Relaxed structures: La5Ga2Sn

One point defect at a time was put into La5Ga2Sn: Sn-on-Ga antisite; Ga-on-La antisite (6-fold site); H interstitial. The perfect cell has 32 atoms. Its lattice was held, and the atoms relaxed.

A neutral Sn-on-Ga antisite in La5Ga2Sn (I4/mcm), 32-atom cell, relaxed in r2SCAN:
{"group": "Amm2", "cell": {"a": 13.598, "b": 12.109, "c": 12.109}, "sites": [["Ga", "2a", 0, 0, 0.3648], ["Ga", "2a", 0, 0, 0.6339], ["Ga", "2b", 0.5, 0, 0.128], ["Ga", "4d", 0, 0.1255, 0.0012], ["Ga", "4e", 0.5, 0.1237, 0.5012], ["La", "4c", 0.147, 0, 0.8373], ["La", "4c", 0.1489, 0, 0.1649], ["La", "4c", 0.3471, 0, 0.6618], ["La", "4c", 0.3517, 0, 0.3344], ["La", "4d", 0, 0.2489, 0.7491], ["La", "4e", 0.5, 0.245, 0.2464], ["La", "8f", 0.1403, 0.1683, 0.4989], ["La", "8f", 0.3521, 0.1766, 0.002], ["Sn", "2b", 0.5, 0, 0.873], ["Sn", "8f", 0.2496, 0.2493, 0.7511]]}

A neutral Sn-on-Ga antisite in La5Ga2Sn (I4/mcm), 32-atom cell, relaxed in PBEsol:
{"group": "Amm2", "cell": {"a": 13.661, "b": 11.718, "c": 11.718}, "sites": [["Ga", "2a", 0, 0, 0.3692], ["Ga", "2a", 0, 0, 0.6256], ["Ga", "2b", 0.5, 0, 0.1191], ["Ga", "4d", 0, 0.1146, 0.0032], ["Ga", "4e", 0.5, 0.1147, 0.5039], ["La", "4c", 0.1549, 0, 0.8394], ["La", "4c", 0.1552, 0, 0.1654], ["La", "4c", 0.3406, 0, 0.6616], ["La", "4c", 0.3437, 0, 0.3378], ["La", "4d", 0, 0.243, 0.7497], ["La", "4e", 0.5, 0.234, 0.2461], ["La", "8f", 0.14, 0.1775, 0.499], ["La", "8f", 0.3543, 0.1827, 0.001], ["Sn", "2b", 0.5, 0, 0.8681], ["Sn", "8f", 0.2494, 0.2496, 0.7509]]}

A neutral Ga-on-La antisite (6-fold site) in La5Ga2Sn (I4/mcm), 32-atom cell, relaxed in r2SCAN:
32
Lattice="0 8.5623 0 8.5623 0 0 0 0 -13.5977" pbc="T T T"
Ga 5.287 1.006 -13.561
Ga 3.421 7.702 -13.461
La 3.739 4.654 -13.187
La 0.373 8.02 -13.187
La 7.028 2.747 -11.677
Ga 0.762 5.044 -11.712
La 2.774 1.661 -11.648
La 5.942 7.055 -11.648
Sn 8.542 0.226 -10.087
Sn 4.507 4.261 -10.087
La 2.66 6.941 -9.307
La 1.514 3.029 -8.921
La 7.31 5.795 -8.921
La 5.751 1.47 -8.732
Ga 3.228 1.029 -6.91
Ga 1.121 5.403 -6.875
Ga 5.31 7.509 -6.91
Ga 7.597 3.316 -6.814
La 0.193 0.098 -6.722
La 4.38 4.474 -6.722
La 5.72 1.439 -4.937
La 1.519 2.87 -4.831
La 7.151 5.8 -4.831
La 2.82 7.101 -4.833
Sn 0.027 0.013 -3.319
Sn 4.294 4.308 -3.319
La 6.989 2.708 -1.969
La 1.497 5.778 -1.955
La 2.797 1.527 -1.93
La 5.808 7.079 -1.93
Ga 0.895 3.196 -0.109
Ga 7.477 5.176 -0.109

A neutral Ga-on-La antisite (6-fold site) in La5Ga2Sn (I4/mcm), 32-atom cell, relaxed in PBEsol:
32
Lattice="0 8.2857 0 8.2857 0 0 0 0 -13.6612" pbc="T T T"
Ga 5.136 0.993 -13.624
Ga 3.287 7.43 -13.562
La 3.677 4.437 -13.256
La 0.294 7.82 -13.256
La 2.654 1.635 -11.72
La 6.802 2.659 -11.678
Ga 0.762 4.905 -11.72
La 5.778 6.797 -11.72
Sn 0.009 0.197 -10.132
Sn 4.34 4.152 -10.132
La 2.623 6.766 -9.31
La 1.485 2.916 -8.973
La 7.059 5.628 -8.973
La 5.595 1.452 -8.834
Ga 3.159 0.973 -6.969
Ga 5.116 7.301 -6.969
Ga 7.369 3.227 -6.854
Ga 1.044 5.187 -6.862
La 0.18 0.069 -6.733
La 4.212 4.323 -6.733
La 5.564 1.422 -4.942
La 1.48 2.738 -4.811
La 6.881 5.623 -4.811
La 2.732 6.875 -4.82
Sn 0.017 0.012 -3.343
Sn 4.155 4.16 -3.343
La 2.702 1.457 -1.968
La 6.757 2.614 -1.997
La 1.457 5.599 -1.99
La 5.6 6.845 -1.968
Ga 0.849 3.082 -0.12
Ga 7.224 4.992 -0.12

A neutral H interstitial in La5Ga2Sn (I4/mcm), 32-atom cell, relaxed in r2SCAN:
33
Lattice="0 8.5623 0 8.5623 0 0 0 0 -13.5977" pbc="T T T"
Ga 5.35 1.069 -13.574
Ga 1.09 3.173 -13.588
Ga 7.454 5.371 -13.588
Ga 3.215 7.496 -13.552
La 2.833 1.443 -11.599
La 7.112 2.831 -11.612
La 1.425 5.706 -11.567
La 5.724 7.114 -11.599
Sn 8.551 0 -10.214
Sn 4.281 4.27 -10.214
La 1.486 2.797 -8.811
La 7.078 5.767 -8.811
La 2.898 7.179 -8.792
La 5.69 1.408 -8.745
Ga 1.089 5.37 -7.066
Ga 7.488 3.206 -6.9
La 0.016 0.067 -6.836
La 4.348 4.297 -6.836
Ga 3.18 1.08 -6.709
Ga 5.361 7.461 -6.709
La 2.696 6.977 -4.864
La 5.744 1.463 -4.835
La 1.415 2.962 -4.819
La 7.243 5.696 -4.819
H 0.994 5.275 -4.175
Sn 0.007 0.019 -3.412
Sn 4.3 4.288 -3.412
La 2.857 1.428 -2
La 7.089 2.808 -1.969
La 5.709 7.138 -2
La 1.436 5.717 -1.872
La 8.553 0.028 -0.015
La 4.309 4.272 -0.015

A neutral H interstitial in La5Ga2Sn (I4/mcm), 32-atom cell, relaxed in PBEsol:
33
Lattice="0 8.2857 0 8.2857 0 0 0 0 -13.6612" pbc="T T T"
Ga 5.134 0.992 -13.623
Ga 1.014 3.157 -13.629
Ga 7.3 5.157 -13.629
Ga 3.199 7.341 -13.629
La 2.743 1.432 -11.605
La 6.848 2.705 -11.61
La 1.449 5.592 -11.645
La 5.574 6.886 -11.605
Sn 4.127 4.15 -10.272
Sn 0.007 8.27 -10.272
La 5.566 1.423 -8.862
La 1.436 2.67 -8.899
La 6.813 5.579 -8.899
La 2.697 6.839 -8.813
Ga 0.959 5.102 -7.006
La 8.085 0.088 -6.882
Ga 7.334 3.191 -6.87
La 4.231 3.942 -6.882
Ga 3.105 0.944 -6.789
Ga 5.086 7.248 -6.789
La 2.583 6.726 -4.884
La 5.58 1.437 -4.788
La 1.397 2.798 -4.775
La 6.941 5.54 -4.775
H 0.944 5.087 -4.186
Sn 0.025 0.023 -3.441
Sn 4.166 4.168 -3.441
La 2.769 1.434 -2.041
La 6.83 2.687 -1.99
La 5.577 6.912 -2.041
La 1.453 5.596 -1.911
La 0.035 0.122 -0.072
La 4.265 4.178 -0.072
